Tetragonal LaAgAl2 from first principles

This crystal was modelled from LaAgSb2 (P4/nmm) by replacing Sb by Al.

How was it computed?
The geometry is from PBEsol (VASP, 450 eV cutoff) under symmetry constraints. Values from the machine-learned potential PET-OMAD-S follow a separate relaxation.

Computing times, on virtual CPUs of a shared Intel Xeon server
Method | k-points | One run
PBEsol (VASP) | 9×9×4 | 2.5 min on 1 CPU
r2SCAN (VASP) | 9×9×4 | 6.4 min on 1 CPU
PET-OMAD-S | n/a | under 1 s on 1 CPU
One run is the wall time to compute the 8-atom cell from scratch, at fixed geometry with those k-points, plus any analysis of its bands, orbitals and charges, which differs between methods.

The cell's proportions changed by 76% as it relaxed. A machine-learned potential finds that this structure, once disturbed, distorts and gains at least 124 meV per atom. The density of states is a broadened average over interpolated bands, and can be 20% or more from the value at the Fermi level itself.

Where are the atoms?
The crystal is tetragonal (P4/nmm). Its primitive cell in JSON:
{"lattice_angstrom": [[4.9538, 0.0, 0.0], [0.0, 4.9538, 0.0], [0.0, 0.0, 6.8587]], "species": ["Ag", "Ag", "Al", "Al", "Al", "Al", "La", "La"], "fractional": [[0.0, 0.0, 0.0], [0.5, 0.5, 0.0], [0.0, 0.5, 0.7557], [0.5, 0.0, 0.2443], [0.0, 0.0, 0.5], [0.5, 0.5, 0.5], [0.0, 0.5, 0.2546], [0.5, 0.0, 0.7454]]}

What does the calculation predict?
Property | Method and value
Formation energy (eV/atom) | PBEsol gives −0.226, PET-OMAD-S gives −0.212
Volume per atom (Å³) | PBEsol gives 21.04, PET-OMAD-S gives 20.71
Density of states at E_F (states/eV per atom) | PBEsol gives 0.44
Highest phonon at Γ (cm⁻¹) | PBEsol gives 243, PET-OMAD-S gives 243

It has no band gap in PBEsol. Local-orbital optB88-vdW in the program CP2K disagrees on the volume per atom, giving 22.72 Å³.

What is known of its stability?
At 0 K, PBEsol finds it unstable, with imaginary vibration at the zone centre (down to 47i cm⁻¹).